Crystal record: Y2C2N4O (C2/c)

The starting structure is that of La2C2N4O (C2/c), with La replaced by Y.

How was it computed?
Structure relaxed by PBE in the program VASP. Also run on that structure: the hybrid HSE06@PBE (GPAW). Relaxed separately: the machine-learned potential MACE-MPA-0.

Computing times, on virtual CPUs of a shared server
Method | k-points | One run
PBE (VASP) | 4×4×4 | not given
mBJ (VASP) | 4×4×4 | not given
HSE06@PBE (GPAW) | 3×3×2 | 8.2 min on 4 CPUs
MACE-MPA-0 | n/a | 1 s on 1 CPU
One run is the wall time to compute the 18-atom cell from scratch, at fixed geometry with those k-points, plus any analysis of its bands, orbitals and charges, which differs between methods.

The HSE06@PBE k-mesh misses a band edge, which was reached by a step of 0.27 eV along the PBE bands. The formation energy's elemental references include diamond-cubic C.

What does the calculation predict?
Property | Method and value
Band gap (eV) | PBE gives 3.47, HSE06@PBE gives 4.82
Formation energy (eV/atom) | PBE gives −1.308, MACE-MPA-0 gives −1.308
Volume per atom (Å³) | PBE gives 12.04, MACE-MPA-0 gives 12.61
Bulk modulus (GPa) | MACE-MPA-0 gives 134

In PBE the gap is indirect; the valence edge is mainly N p; the conduction edge is mainly Y d.

What is known of its stability?
At 0 K, MACE-MPA-0 finds no imaginary vibration in a supercell of 36 atoms.

Where are the atoms?
The crystal is monoclinic (C2/c). Its primitive cell in extended XYZ format, in Å:
18
Lattice="-2.9578 -6.4305 -0.0001 2.9578 -6.4305 -0.0001 0 1.4191 5.6987" pbc="T T T"
C 1.305 -7.542 3.472
C -1.305 -8.251 0.623
C 1.305 -3.19 5.075
C -1.305 -3.9 2.226
N -0.646 -6.265 5.439
N 0.646 -5.177 0.26
N 0.952 -9.827 1.347
N 0.646 -6.975 2.59
N -0.952 -1.614 4.351
N 0.952 -2.324 1.502
N -0.646 -4.467 3.109
N -0.952 -9.118 4.197
O -2.779 -6.076 1.425
O 2.779 -5.366 4.274
Y -1.697 -6.887 3.278
Y -1.697 -3.845 5.27
Y 1.697 -4.555 2.421
Y 1.697 -7.597 0.428